Relaxed structures: CoI3

In CoI3, every I atom was replaced by Cl or Br. Each began in the structure of CoI3, and the atoms and the lattice relaxed within its symmetry.

CoI3 (C2/m), relaxed in LDA (SIESTA):
{"group": "C2/m", "cell": {"a": 6.506, "b": 11.264, "c": 6.477, "beta": 107.36}, "sites": [["Co", "4g", 0, 0.1667, 0], ["I", "4i", 0.2154, 0, 0.235], ["I", "8j", 0.246, 0.3229, 0.2326]]}

CoCl3 (C2/m), relaxed in r2SCAN+rVV10 (VASP):
{"group": "C2/m", "cell": {"a": 5.714, "b": 9.894, "c": 5.891, "beta": 107.85}, "sites": [["Cl", "4i", 0.2158, 0, 0.2269], ["Cl", "8j", 0.2481, 0.3227, 0.2246], ["Co", "4g", 0, 0.1666, 0]]}

CoCl3 (C2/m), relaxed in rev-vdW-DF2 (VASP):
{"group": "C2/m", "cell": {"a": 5.722, "b": 9.91, "c": 5.867, "beta": 107.74}, "sites": [["Cl", "4i", 0.2158, 0, 0.2271], ["Cl", "8j", 0.2472, 0.3229, 0.225], ["Co", "4g", 0, 0.1666, 0]]}

CoBr3 (C2/m), relaxed in r2SCAN+rVV10 (VASP):
{"group": "C2/m", "cell": {"a": 6.101, "b": 10.563, "c": 6.282, "beta": 107.62}, "sites": [["Br", "4i", 0.2146, 0, 0.2283], ["Br", "8j", 0.2478, 0.3223, 0.2257], ["Co", "4g", 0, 0.1667, 0]]}

CoBr3 (C2/m), relaxed in rev-vdW-DF2 (VASP):
{"group": "C2/m", "cell": {"a": 6.104, "b": 10.572, "c": 6.235, "beta": 107.52}, "sites": [["Br", "4i", 0.2149, 0, 0.2297], ["Br", "8j", 0.2468, 0.3227, 0.2271], ["Co", "4g", 0, 0.1667, 0]]}

CoBr3 (C2/m), relaxed in LDA (SIESTA):
{"group": "C2/m", "cell": {"a": 5.97, "b": 10.347, "c": 5.992, "beta": 107.24}, "sites": [["Br", "4i", 0.2174, 0, 0.2342], ["Br", "8j", 0.2449, 0.3239, 0.2322], ["Co", "4g", 0, 0.1666, 0]]}
